Trigonal Al7As6Sb from first principles

Al7As6Sb was derived from In7As6Sb (R3m; itself made from InAs by substitution) by replacing In by Al.

We optimised the atoms and lattice with plane-wave PBEsol, keeping the symmetry. For comparison we relaxed it with the machine-learned potential PET-OMAD-S.

Computing times, on virtual CPUs of a shared Intel Xeon (Granite Rapids) server
Method | k-points | One run
PBEsol | 6×6×6 | 4.1 min on 1 CPU
PET-OMAD-S | n/a | under 1 s on 1 CPU
One run is the wall time to compute the 14-atom cell from scratch, at fixed geometry with those k-points, plus any analysis of its bands, orbitals and charges, which differs between methods.

The crystal is trigonal (R3m). Its primitive cell in POSCAR format:
Al7As6Sb
1.0
2.0309 1.1725 23.2192
-2.0309 1.1725 23.2192
0 -2.345 23.2192
As Al Sb
6 7 1
Direct
0.0004 0.0004 0.0004
0.287 0.287 0.287
0.5737 0.5737 0.5737
0.1405 0.1405 0.1405
0.4272 0.4272 0.4272
0.7138 0.7138 0.7138
0.3223 0.3223 0.3223
0.609 0.609 0.609
0.8956 0.8956 0.8956
0.1757 0.1757 0.1757
0.4625 0.4625 0.4625
0.7491 0.7491 0.7491
0.0357 0.0357 0.0357
0.8576 0.8576 0.8576

Property | Method and value
Band gap (eV) | PBEsol gives 0.45
Formation energy (eV/atom) | PBEsol gives −0.372, PET-OMAD-S gives −0.371
Volume per atom (Å³) | PBEsol gives 23.70, PET-OMAD-S gives 23.71
Bulk modulus (GPa) | PET-OMAD-S gives 64
Harmonic-mean electron mass (m_e) | PBEsol gives 0.318
Harmonic-mean hole mass (m_e) | PBEsol gives 0.28

In PBEsol the gap is indirect; the valence edge is mainly Sb p; the conduction edge is mainly Al p and As s.

At 0 K, PET-OMAD-S finds no imaginary vibration at the zone centre.